Monoclinic CuGaSTe from first principles

CuGaSTe was built from InGaSTe (Pm; itself made from InS by substitution) by replacing In by Cu.

The geometry is from PBE (GPAW, 550 eV cutoff) under symmetry constraints. Values from the machine-learned potential PET-OMat-S follow a separate relaxation.

Computing times, on virtual CPUs of a shared server
Method | k-points | One run
PBE (GPAW) | 6×9×4 | 3.2 min on 4 CPUs
PET-OMat-S | n/a | under 1 s on 1 CPU
One run is the wall time to compute the 8-atom cell from scratch, at fixed geometry with those k-points, plus any analysis of its bands, orbitals and charges, which differs between methods.

An atom moved by 1.5 Å as the cell relaxed, so its bonds may not be those that it was built with. The cell's proportions changed by 27% as it relaxed. The density of states is a broadened average over interpolated bands, and can be 20% or more from the value at the Fermi level itself. The formation energy's elemental references include the S8 molecule.

data_CuGaSTe
_symmetry_space_group_name_H-M 'Pm'
_symmetry_Int_Tables_number 6
_cell_length_a 6.369
_cell_length_b 3.843
_cell_length_c 8.957
_cell_angle_alpha 90
_cell_angle_beta 99.32
_cell_angle_gamma 90
loop_
_atom_site_label
_atom_site_fract_x
_atom_site_fract_y
_atom_site_fract_z
S1 0.2051 0.5 0.7436
S2 0.695 0 0.7252
Ga1 0.0213 0 0.1125
Ga2 0.0541 0 0.836
Cu1 0.4652 0.5 0.2891
Cu2 0.5715 0.5 0.809
Te1 0.7213 0.5 0.1038
Te2 0.2666 0 0.3808

Method | Formation energy (eV/atom) | Volume per atom (Å³) | Bulk modulus (GPa) | Density of states at E_F (states/eV per atom)
PBE | −0.182 | 27.04 | n/a | 0.69
PET-OMat-S | −0.187 | 27.03 | 21 | n/a

It has no band gap in PBE, and the states at the Fermi level are mainly Cu d, S p and Te p. Local-orbital PBEsol in the program SIESTA has no result, as its relaxation didn't settle in 14 steps.

At 0 K, PET-OMat-S finds it unstable, with imaginary vibration in a supercell of 64 atoms (down to 26i cm⁻¹).